Ta2NbIr3Al3 (Amm2)

Ta2NbIr3Al3 was modelled from TaIrAl (P-62m) by replacing 33.3% of the Ta by Nb in an ordered pattern.

r2SCAN: meta-GGA DFT (VASP), gave the structure
HSE06: hybrid DFT (VASP), at the r2SCAN geometry
PBEsol: plane-wave DFT (VASP), relaxed for itself
PET-OMAD-S: machine-learned potential, relaxed for itself

Computing times, on virtual CPUs of a shared AMD EPYC server
Method | k-points | One run
r2SCAN (VASP) | 5×5×10 | not given
r2SCAN (GPAW) | 5×5×10 | 3 min on 8 CPUs
PBEsol (VASP) | 5×5×10 | not given
LAK (VASP) | 5×5×10 | not given
HSE06 (VASP) | 6×6×10 | not given
HSE03 (VASP) | 6×6×10 | not given
PET-OMAD-S | n/a | under 1 s on 1 CPU
PBEsol+DMFT (w2dynamics) | 12×6×6 | not given
One run is the wall time to compute the 9-atom cell from scratch, at fixed geometry with those k-points, plus any analysis of its bands, orbitals and charges, which differs between methods. HSE06 (VASP) takes its exact exchange from every second k-point along each axis. HSE03 (VASP) takes its exact exchange from every second k-point along each axis. DMFT's k-points and times are for primitive cells, which can have fewer atoms, and one run covers its bands and all the iterations of its loop.

HSE06 tends to make a metal's bands too wide and its moments too large, so a GGA is often nearer to measurement. The density of states is a broadened average over interpolated bands, and can be 20% or more from the value at the Fermi level itself.

Property | Method and value
Formation energy (eV/atom) | r2SCAN gives −0.736, PBEsol gives −0.659, PET-OMAD-S gives −0.639
Volume per atom (Å³) | r2SCAN gives 15.57, PBEsol gives 15.37, PET-OMAD-S gives 15.34
Bulk modulus (GPa) | PET-OMAD-S gives 211
Density of states within 0.4 eV of E_F (states/eV per atom) | r2SCAN gives 0.41, HSE06 gives 0.29, PBEsol gives 0.44

It has no band gap in r2SCAN, and the states at the Fermi level are mainly Ir d and Ta d. It has none in HSE06 or HSE03 either. Dynamical mean-field theory (PBEsol+DMFT in w2dynamics; U = 3 eV and J = 0.48 eV on Nb d) describes the paramagnet at 600 K. Such results depend on U and J. The paramagnet is a Fermi liquid. It has a mass enhancement of 1.0 and no large unscreened d moment.

At 0 K, PET-OMAD-S finds no imaginary vibration in a supercell of 36 atoms.

The crystal is orthorhombic (Amm2). Its primitive cell in extended XYZ format, in Å:
9
Lattice="7.4421 0 0 -3.7211 6.438 0 0 0 2.9254" pbc="T T T"
Al 5.286 0 1.463
Al 1.079 1.843 1.463
Al -2.642 4.595 1.463
Nb 2.771 0 0
Ta 2.338 4.046 0
Ta 6.059 2.392 0
Ir 7.421 0 0
Ir 0.007 4.273 1.463
Ir 3.728 2.165 1.463